Relaxed structures: Ga6N5P

One point defect at a time was put into Ga6N5P: N vacancy (site 2 of 5); Ga vacancy (site 2 of 6). The perfect cell has 24 atoms. Its lattice was held, and the atoms relaxed.

Ga6N5P (Cm), relaxed in r2SCAN:
{"group": "Cm", "cell": {"a": 17.174, "b": 3.287, "c": 5.374, "beta": 90.29}, "sites": [["Ga", "2a", 0.0555, 0.5, 0.4922], ["Ga", "2a", 0.1091, 0, 0.9929], ["Ga", "2a", 0.2067, 0, 0.4869], ["Ga", "2a", 0.2775, 0.5, 0.0536], ["Ga", "2a", 0.4036, 0.5, 0.4864], ["Ga", "2a", 0.4462, 0, 0.991], ["N", "2a", 0.0559, 0.5, 0.1193], ["N", "2a", 0.1035, 0, 0.6224], ["N", "2a", 0.2166, 0, 0.1296], ["N", "2a", 0.3941, 0.5, 0.122], ["N", "2a", 0.4509, 0, 0.6205], ["P", "2a", 0.2804, 0.5, 0.6332]]}

A neutral N vacancy (site 2 of 5) in Ga6N5P (Cm), 24-atom cell, relaxed in r2SCAN:
23
Lattice="0.0137 -3.2867 5.3736 -0.0137 -3.2867 -5.3736 8.5869 1.6433 0.0219" pbc="T T T"
N 1.797 -3.285 -4.731
Ga 1.661 -3.269 -2.77
Ga 7.571 -3.296 -2.745
Ga 5.429 -1.628 -2.683
N 0.821 -4.918 -2.066
N 0.762 -1.667 -2.059
P 3.825 -3.154 -1.955
Ga 0.918 -4.924 -0.068
Ga 6.696 -4.931 -0.055
Ga 0.917 -1.656 -0.062
Ga 6.644 -1.645 0.053
Ga 3.83 -3.304 0.321
Ga 3.826 0.016 0.319
N 7.615 -3.277 0.603
N 7.618 -0.011 0.615
N 4.895 -4.932 0.748
N 1.818 -3.295 0.656
N 4.826 -1.643 0.773
Ga 1.657 -3.314 2.615
Ga 7.55 -3.287 2.62
Ga 4.956 -1.634 2.699
N 6.773 -1.639 3.341
P 3.825 -3.398 3.419

A neutral N vacancy (site 2 of 5) in Ga6N5P (Cm), 24-atom cell, relaxed in PBEsol:
23
Lattice="0.0153 -3.2818 5.3717 -0.0153 -3.2818 -5.3717 8.5883 1.6409 0.0245" pbc="T T T"
N 1.796 -3.279 -4.731
Ga 1.653 -3.264 -2.772
Ga 7.575 -3.289 -2.756
Ga 5.473 -1.633 -2.675
N 0.821 -4.91 -2.063
N 0.762 -1.663 -2.058
P 3.817 -3.129 -1.943
Ga 0.914 -4.915 -0.068
Ga 6.7 -4.924 -0.053
Ga 0.915 -1.653 -0.065
Ga 6.632 -1.639 0.016
Ga 3.826 -3.299 0.34
Ga 3.823 0.015 0.335
N 7.613 -3.268 0.6
N 7.618 -0.014 0.609
N 1.819 -3.289 0.656
N 4.895 -4.925 0.757
N 4.82 -1.64 0.786
Ga 1.653 -3.307 2.613
Ga 7.559 -3.278 2.609
Ga 4.96 -1.634 2.708
N 6.778 -1.636 3.343
P 3.824 -3.422 3.426

A neutral Ga vacancy (site 2 of 6) in Ga6N5P (Cm), 24-atom cell, spin-polarized, relaxed in r2SCAN:
23
Lattice="0.0137 -3.2867 5.3736 -0.0137 -3.2867 -5.3736 8.5869 1.6433 0.0219" pbc="T T T"
N 1.747 -3.298 -4.707
Ga 5.131 -1.647 -2.858
Ga 1.65 -3.286 -2.756
Ga 7.67 -3.275 -2.691
N 0.878 -4.923 -2.009
N 0.874 -1.649 -2.017
N 6.823 -1.643 -2.018
P 3.784 -3.27 -1.946
Ga 0.925 -4.908 -0.027
Ga 0.904 -1.655 -0.035
Ga 6.653 -1.64 -0.027
Ga 3.777 -3.299 0.324
Ga 3.748 0.006 0.327
N 1.833 -3.265 0.669
N 7.722 -3.08 0.735
N 4.803 -1.643 0.697
N 7.711 -0.198 0.74
N 4.616 -4.939 0.756
Ga 1.653 -3.284 2.614
Ga 5.086 -1.649 2.593
Ga 7.683 -3.3 2.675
N 6.864 -1.645 3.127
P 3.789 -3.313 3.434

A neutral Ga vacancy (site 2 of 6) in Ga6N5P (Cm), 24-atom cell, spin-polarized, relaxed in PBEsol:
23
Lattice="0.0153 -3.2818 5.3717 -0.0153 -3.2818 -5.3717 8.5883 1.6409 0.0245" pbc="T T T"
N 1.744 -3.296 -4.714
Ga 5.172 -1.647 -2.866
Ga 1.636 -3.281 -2.765
Ga 7.672 -3.297 -2.697
N 0.886 -4.918 -2.016
N 0.877 -1.644 -2.025
N 6.845 -1.641 -2.018
P 3.777 -3.257 -1.947
Ga 0.912 -4.906 -0.036
Ga 0.884 -1.647 -0.045
Ga 6.673 -1.637 -0.025
Ga 3.766 -3.277 0.333
Ga 3.732 -0.01 0.339
N 1.828 -3.258 0.655
N 7.727 -3.077 0.728
N 4.809 -1.639 0.707
N 7.713 -0.196 0.736
N 4.574 -4.931 0.773
Ga 1.649 -3.281 2.598
Ga 5.123 -1.646 2.611
Ga 7.683 -3.268 2.665
N 6.866 -1.643 3.205
P 3.788 -3.316 3.431
